Relaxed structures: CoSb

In CoSb, every Sb atom was replaced by Te or Bi. Each began in the structure of CoSb, and the atoms and the lattice relaxed within its symmetry.

CoSb (P63/mmc), relaxed in PBEsol (VASP):
{"group": "P6_3/mmc", "cell": {"a": 3.822, "c": 5.123}, "sites": [["Co", "2a", 0, 0, 0], ["Sb", "2c", "1/3", "2/3", 0.25]]}

CoSb (P63/mmc), relaxed in LDA (GPAW):
{"group": "P6_3/mmc", "cell": {"a": 3.782, "c": 5.08}, "sites": [["Co", "2a", 0, 0, 0], ["Sb", "2c", "1/3", "2/3", 0.25]]}

CoTe (P63/mmc), relaxed in PBEsol (VASP):
{"group": "P6_3/mmc", "cell": {"a": 3.851, "c": 5.203}, "sites": [["Co", "2a", 0, 0, 0], ["Te", "2c", "1/3", "2/3", 0.25]]}

CoTe (P63/mmc), relaxed in LDA (GPAW):
{"group": "P6_3/mmc", "cell": {"a": 3.809, "c": 5.152}, "sites": [["Co", "2a", 0, 0, 0], ["Te", "2c", "1/3", "2/3", 0.25]]}

CoBi (P63/mmc), relaxed in PBEsol (VASP):
{"group": "P6_3/mmc", "cell": {"a": 3.985, "c": 5.248}, "sites": [["Bi", "2c", "1/3", "2/3", 0.25], ["Co", "2a", 0, 0, 0]]}

CoBi (P63/mmc), relaxed in LDA (GPAW):
{"group": "P6_3/mmc", "cell": {"a": 3.935, "c": 5.204}, "sites": [["Bi", "2c", "1/3", "2/3", 0.25], ["Co", "2a", 0, 0, 0]]}

CoBi (P63/mmc), held on the lattice of CoSb, spin-polarized, relaxed in PBEsol (VASP):
{"group": "P6_3/mmc", "cell": {"a": 3.822, "c": 5.123}, "sites": [["Bi", "2c", "1/3", "2/3", 0.25], ["Co", "2a", 0, 0, 0]]}

CoBi (P63/mmc), held on the lattice of CoSb, spin-polarized, relaxed in LDA (GPAW):
{"group": "P6_3/mmc", "cell": {"a": 3.782, "c": 5.08}, "sites": [["Bi", "2c", "1/3", "2/3", 0.25], ["Co", "2a", 0, 0, 0]]}
